Orthorhombic Zr2As2Te from first principles

This crystal was derived from Zr2N2Te (Immm) by replacing N by As.

How was it computed?
r2SCAN: meta-GGA DFT (VASP), gave the structure
PBEsol: plane-wave DFT (Quantum ESPRESSO), relaxed for itself
PET-OMat-S: machine-learned potential, relaxed for itself

Computing times, on virtual CPUs of a shared Intel Xeon server
Method | k-points | One run
r2SCAN (VASP) | 9×9×9 | not given
r2SCAN (GPAW) | 9×9×9 | 8.8 min on 8 CPUs
PBEsol (Quantum ESPRESSO) | 9×9×9 | not given
M11-L (VASP) | 9×9×9 | not given
HSE06 (VASP) | 8×8×8 | not given
HSE12 (VASP) | 5×5×5 | not given
PET-OMat-S | n/a | under 1 s on 1 CPU
One run is the wall time to compute the 5-atom cell from scratch, at fixed geometry with those k-points, plus any analysis of its bands, orbitals and charges, which differs between methods. HSE06 (VASP) takes its exact exchange from every second k-point along each axis.

The cell's proportions changed by 32% as it relaxed. The density of states is a broadened average over interpolated bands, and can be 20% or more from the value at the Fermi level itself.

What does the calculation predict?
Method | Formation energy (eV/atom) | Volume per atom (Å³) | Bulk modulus (GPa) | Density of states at E_F (states/eV per atom)
r2SCAN | −0.997 | 26.48 | n/a | 0.11
PBEsol | −0.806 | 24.95 | n/a | 0.22
PET-OMat-S | −0.818 | 26.27 | 57 | n/a

It has no band gap in r2SCAN, and the states at the Fermi level are mainly Zr d and As p. It has none in HSE06 either.

What is known of its stability?
At 0 K, PET-OMat-S finds no imaginary vibration in a supercell of 80 atoms.

Where are the atoms?
{"space_group": "Immm (No. 71)", "abc_angstrom": [3.952, 5.349, 12.528], "angles": [90, 90, 90], "sites": [["As", "4j", 0, 0.5, 0.1762], ["Zr", "4i", 0, 0, 0.1778], ["Te", "2b", 0.5, 0, 0]]}